Relaxed structures: TaNbP2

One point defect at a time was put into TaNbP2: P vacancy (site 2 of 6); P vacancy (site 4 of 6); P vacancy (site 6 of 6). The perfect cell has 36 atoms. Its lattice was held, and the atoms relaxed.

A neutral P vacancy (site 2 of 6) in TaNbP2 (Cm), 36-atom cell, relaxed in r2SCAN:
35
Lattice="7.5914 4.9938 -0.0005 -7.5914 4.9938 0.0005 1.004 -4.9938 7.5251" pbc="T T T"
P -5.053 4.998 0.012
P 2.538 6.654 0.012
Nb -1.097 1.667 1.26
Nb 6.499 3.329 1.261
Nb -1.097 4.991 1.26
Ta 2.151 1.68 1.884
Ta -5.436 3.329 1.884
P -2.907 3.329 1.945
Ta 2.151 4.978 1.884
P 4.676 5.001 1.875
P -2.915 6.651 1.875
P 0.352 0.002 2.519
P 0.352 6.656 2.519
P 0.317 3.329 2.552
Ta 4.295 0.019 3.756
Ta -3.296 1.645 3.756
Ta 4.309 3.329 3.767
Ta -0.047 -1.665 4.391
Ta -0.032 1.647 4.383
P 2.482 1.657 4.387
P -5.048 3.329 4.382
Ta -0.032 5.012 4.383
P 2.482 5.001 4.387
P -1.862 0.025 5.014
P 5.73 1.639 5.013
Nb 2.101 -3.326 6.27
Nb 2.101 -0.004 6.27
Nb 2.105 3.329 6.274
Nb -2.248 -1.665 6.893
P 0.288 -1.665 6.899
Nb 5.338 0.009 6.903
Nb -2.253 1.656 6.904
P 0.27 1.685 6.883
P 0.27 4.973 6.883
P 3.561 -1.665 7.508

A neutral P vacancy (site 2 of 6) in TaNbP2 (Cm), 36-atom cell, relaxed in PBEsol:
35
Lattice="7.5233 4.9683 -0.0278 -7.5233 4.9683 0.0278 0.9679 -4.9683 7.461" pbc="T T T"
P -5.001 4.975 0.026
P 2.523 6.618 -0.002
Nb -1.094 1.657 1.249
Nb 6.435 3.312 1.229
Nb -1.094 4.967 1.249
P 4.632 4.977 1.841
Ta 2.123 1.67 1.858
Ta -5.398 3.312 1.885
P -2.883 3.312 1.933
Ta 2.123 4.955 1.858
P -2.891 6.616 1.869
P 0.337 0.005 2.502
P 0.31 3.312 2.521
P 0.337 6.619 2.502
Ta 4.245 0.012 3.712
Ta -3.278 1.644 3.74
Ta 4.252 3.312 3.719
P 2.443 1.647 4.348
P 2.443 4.977 4.348
Ta -0.064 -1.656 4.356
Ta -0.062 1.651 4.351
P -5.023 3.312 4.372
Ta -0.062 4.974 4.351
P -1.861 0.02 4.987
P 5.662 1.636 4.959
Nb 2.056 -3.31 6.211
Nb 2.056 -0.002 6.211
Nb 2.065 3.312 6.215
Nb -2.251 -1.656 6.847
P 0.265 -1.656 6.848
Nb 5.268 0 6.819
Nb -2.255 1.656 6.846
P 0.251 1.677 6.835
P 0.251 4.948 6.835
P 3.5 -1.656 7.437

A neutral P vacancy (site 4 of 6) in TaNbP2 (Cm), 36-atom cell, relaxed in r2SCAN:
35
Lattice="7.5914 4.9938 -0.0005 -7.5914 4.9938 0.0005 1.004 -4.9938 7.5251" pbc="T T T"
P 2.537 3.332 0.012
P -5.054 4.991 0.013
P 2.502 6.658 0.047
Nb -1.085 1.665 1.269
Nb 6.497 3.349 1.261
Nb -1.094 4.974 1.262
Ta 2.152 1.665 1.886
Ta -5.429 3.346 1.878
P -2.919 3.339 1.884
Ta 2.163 4.977 1.877
P 4.673 4.984 1.884
P -2.858 6.658 1.88
P 0.347 -0.023 2.516
P 0.347 3.352 2.516
Ta 4.297 0.003 3.757
Ta -3.291 1.665 3.761
Ta 4.297 3.326 3.757
Ta -0.051 -1.65 4.398
Ta -0.042 1.665 4.388
P 2.487 1.665 4.389
P -5.123 3.31 4.373
Ta -0.051 4.98 4.398
P 2.469 5.013 4.372
P -1.856 -0.003 5.017
P 5.762 1.665 4.979
P -1.856 3.332 5.017
Nb 2.1 0.003 6.27
Nb -5.486 1.665 6.271
Nb 2.1 3.326 6.27
Nb -2.249 -1.681 6.897
P 0.286 -1.655 6.891
Nb 5.342 0.017 6.896
Nb -2.244 1.665 6.901
P 0.286 4.984 6.891
P 0.29 1.665 6.953

A neutral P vacancy (site 4 of 6) in TaNbP2 (Cm), 36-atom cell, relaxed in PBEsol:
35
Lattice="7.5233 4.9683 -0.0278 -7.5233 4.9683 0.0278 0.9679 -4.9683 7.461" pbc="T T T"
P 2.517 3.318 0.006
P -5.007 4.963 0.034
P 2.489 6.624 0.025
Nb 6.433 3.326 1.227
Nb -1.084 1.656 1.259
Nb -1.09 4.954 1.255
Ta 2.125 1.656 1.861
Ta -5.399 3.317 1.883
P -2.897 3.321 1.878
Ta 2.124 4.964 1.855
P 4.626 4.959 1.85
P -2.839 6.624 1.876
P 0.334 -0.019 2.495
P 0.334 3.331 2.495
Ta 4.241 0.001 3.71
Ta -3.273 1.656 3.743
Ta 4.241 3.311 3.71
P 2.436 4.988 4.337
Ta -0.066 -1.654 4.352
Ta -0.059 1.656 4.353
P 2.452 1.656 4.351
P -5.087 3.293 4.364
Ta -0.066 4.966 4.352
P 5.686 1.656 4.93
P -1.851 -0.005 4.989
P -1.851 3.317 4.989
Nb 2.064 -3.312 6.215
Nb 2.057 0.001 6.209
Nb 2.057 3.311 6.209
Nb -2.254 -1.671 6.848
P 0.261 -1.647 6.837
Nb 5.269 0.015 6.821
P 0.261 4.959 6.837
Nb -2.25 1.656 6.851
P 0.266 1.656 6.896
